Tetragonal Ba2CaCu2ZnO6 from first principles

The starting structure is a calculated one from the Alexandria database (agm002174573).

Our DFT code relaxed the cell in r2SCAN, with our DFT code's soft PAW datasets, plane waves to 500 eV, Gaussian smearing of 0.1 eV. A copy was also relaxed with PBEsol (our DFT code) and the machine-learned potential SevenNet-l3i5.

Computing times, on virtual CPUs of a shared Intel Xeon server
Method | k-points | One run
r2SCAN (our DFT code) | 9×9×3 | 85 s on 1 CPU
r2SCAN (VASP) | 9×9×3 | not given
PBEsol (our DFT code) | 9×9×3 | 74 s on 1 CPU
r2SCAN (our DFT code, second run) | 9×9×3 | 46 s on 1 CPU
HSE06 (our DFT code) | 9×9×3 | 67 s on 8 CPUs
HSE12s (our DFT code) | 9×9×3 | 70 s on 8 CPUs
SevenNet-l3i5 | n/a | under 1 s on 1 CPU
PBEsol+DMFT (w2dynamics) | 10×10×4 | not given
One run is the wall time to compute the 12-atom cell from scratch, at fixed geometry with those k-points, plus any analysis of its bands, orbitals and charges, which differs between methods. DMFT's k-points and times are for primitive cells, which can have fewer atoms, and one run covers its bands and all the iterations of its loop.

The density of states is a broadened average over interpolated bands, and can be 20% or more from the value at the Fermi level itself.

The crystal is tetragonal (P4/mmm). Its primitive cell in POSCAR format:
Ba2CaCu2ZnO6
1.0
3.856 0 0
0 3.856 0
0 0 12.4806
O Ca Cu Zn Ba
6 1 2 1 2
Direct
0.5 0.5 0.3602
0.5 0.5 0.6398
0 0.5 0.1248
0 0.5 0.8752
0.5 0 0.1248
0.5 0 0.8752
0 0 0
0.5 0.5 0.1192
0.5 0.5 0.8808
0.5 0.5 0.5
0 0 0.2784
0 0 0.7216

At 0 K, PBEsol finds no imaginary vibration at the zone centre.

Formation energy (eV/atom): r2SCAN gives −1.985, PBEsol gives −1.844, SevenNet-l3i5 gives −1.773
Volume per atom (Å³): r2SCAN gives 15.46, PBEsol gives 15.12, SevenNet-l3i5 gives 16.04
Bulk modulus (GPa): PBEsol gives 88, SevenNet-l3i5 gives 75
Density of states within 0.4 eV of E_F (states/eV per atom): r2SCAN gives 0.12, PBEsol gives 0.13
Shear modulus (GPa): PBEsol gives 34, SevenNet-l3i5 gives 35
Debye temperature from elasticity (K): PBEsol gives 335, SevenNet-l3i5 gives 343
Highest phonon at Γ (cm⁻¹): PBEsol gives 766, SevenNet-l3i5 gives 771

It has no band gap in r2SCAN, and the states at the Fermi level are mainly Cu d and O p. It has none in HSE06 or HSE12s either. Dynamical mean-field theory (PBEsol+DMFT in w2dynamics; U = 9.4 eV and J = 0.98 eV on Cu d; a static U of 8 eV on O p) describes the paramagnet at 600 K. Such results depend on U and J, and some true Mott insulators stay metals. The paramagnet is a Fermi liquid. It has a mass enhancement of 2.5 and no large unscreened d moment.